Relaxed structures: CuGaCl4

In CuGaCl4, every Cu atom was replaced by Li, Ag or Au. Each began in the structure of CuGaCl4, and the atoms and the lattice relaxed within its symmetry.

CuGaCl4 (C2/m), unstable to distortion according to a learned potential, relaxed in PBE+D3(BJ) (GPAW):
{"group": "C2/m", "cell": {"a": 11.67, "b": 3.549, "c": 6.222, "beta": 101.07}, "sites": [["Cl", "4i", 0.114, 0.5, 0.8518], ["Cl", "4i", 0.1211, 0, 0.3871], ["Cu", "2a", 0, 0, 0], ["Ga", "2d", 0, 0.5, 0.5]]}
